Relaxed structures: Ga7CCl12

Hydrostatic pressure was applied to Ga7CCl12. The atoms and the lattice relaxed at each pressure.

Ga7CCl12 (R-3), unstable to distortion according to a learned potential, relaxed in PBE (GPAW):
{"group": "R-3", "cell": {"a": 13.014, "c": 9.092}, "sites": [["C", "3a", 0, 0, 0], ["Cl", "18f", 0.0177, 0.5905, 0.6431], ["Cl", "18f", 0.042, 0.1668, 0.3471], ["Ga", "3b", 0, 0, 0.5], ["Ga", "18f", 0.0487, 0.1683, 0.8582]]}

Ga7CCl12 (R-3), at 2 GPa, relaxed in PBE (GPAW):
{"group": "R-3", "cell": {"a": 12.744, "c": 8.934}, "sites": [["C", "3a", 0, 0, 0], ["Cl", "18f", 0.0164, 0.5907, 0.6483], ["Cl", "18f", 0.0441, 0.1712, 0.3474], ["Ga", "3b", 0, 0, 0.5], ["Ga", "18f", 0.0462, 0.1682, 0.8576]]}

Ga7CCl12 (R-3), at 4 GPa, relaxed in PBE (GPAW):
{"group": "R-3", "cell": {"a": 12.548, "c": 8.812}, "sites": [["C", "3a", 0, 0, 0], ["Cl", "18f", 0.0153, 0.5909, 0.652], ["Cl", "18f", 0.0455, 0.1745, 0.3478], ["Ga", "3b", 0, 0, 0.5], ["Ga", "18f", 0.0458, 0.1683, 0.8569]]}

Ga7CCl12 (R-3), at 8 GPa, relaxed in PBE (GPAW):
{"group": "R-3", "cell": {"a": 12.258, "c": 8.618}, "sites": [["C", "3a", 0, 0, 0], ["Cl", "18f", 0.014, 0.5909, 0.658], ["Cl", "18f", 0.0478, 0.1796, 0.3484], ["Ga", "3b", 0, 0, 0.5], ["Ga", "18f", 0.0468, 0.1688, 0.8553]]}
